Tetragonal BaAg4Sb2 from first principles

The starting structure is a calculated one from the Alexandria database (agm005954917).

The geometry is from r2SCAN (our DFT code, 500 eV cutoff) under symmetry constraints. Single-point runs followed with the hybrid HSE06 (our DFT code). Values from PBEsol (our DFT code) and the machine-learned potential PET-OMAD-S follow a separate relaxation.

Computing times, on virtual CPUs of a shared AMD EPYC server
Method | k-points | One run
r2SCAN (our DFT code) | 4×4×7 | 2.1 min on 1 CPU
r2SCAN (VASP) | 4×4×7 | not given
PBEsol (our DFT code) | 4×4×7 | 74 s on 1 CPU
MS-B86bl (VASP) | 4×4×7 | not given
r2SCAN+SOC (our DFT code) | 4×4×7 | 1.7 min on 4 CPUs
HSE06 (our DFT code) | 4×4×7 | 3.1 min on 12 CPUs
HSEsol (our DFT code) | 4×4×7 | 86 s on 12 CPUs
PET-OMAD-S | n/a | under 1 s on 1 CPU
One run is the wall time to compute the 14-atom cell from scratch, at fixed geometry with those k-points, plus any analysis of its bands, orbitals and charges, which differs between methods.

HSE06 tends to make a metal's bands too wide and its moments too large, so a GGA is often nearer to measurement. The density of states is a broadened average over interpolated bands, and can be 20% or more from the value at the Fermi level itself.

The crystal is tetragonal (P42/mnm). Its primitive cell in POSCAR format:
BaAg4Sb2
1.0
8.6337 0 0
0 8.6337 0
0 0 4.5614
Ag Sb Ba
8 4 2
Direct
0.1503 0.5859 0
0.8497 0.4141 0
0.9141 0.6503 0.5
0.0859 0.3497 0.5
0.6503 0.9141 0.5
0.3497 0.0859 0.5
0.4141 0.8497 0
0.5859 0.1503 0
0.2811 0.2811 0
0.7189 0.7189 0
0.2189 0.7811 0.5
0.7811 0.2189 0.5
0 0 0
0.5 0.5 0.5

At 0 K, PBEsol finds no imaginary vibration at the zone centre.

Formation energy (eV/atom): r2SCAN gives −0.372, PBEsol gives −0.329, PET-OMAD-S gives −0.312
Volume per atom (Å³): r2SCAN gives 24.29, PBEsol gives 23.07, PET-OMAD-S gives 23.25
Bulk modulus (GPa): PBEsol gives 68, PET-OMAD-S gives 62
Density of states within 0.4 eV of E_F (states/eV per atom): r2SCAN gives 0.22, HSE06 gives 0.17, PBEsol gives 0.26
Shear modulus (GPa): PBEsol gives 20, PET-OMAD-S gives 16
Highest phonon at Γ (cm⁻¹): PBEsol gives 152, PET-OMAD-S gives 148

It has no band gap in r2SCAN. It has none in HSE06 or HSEsol either.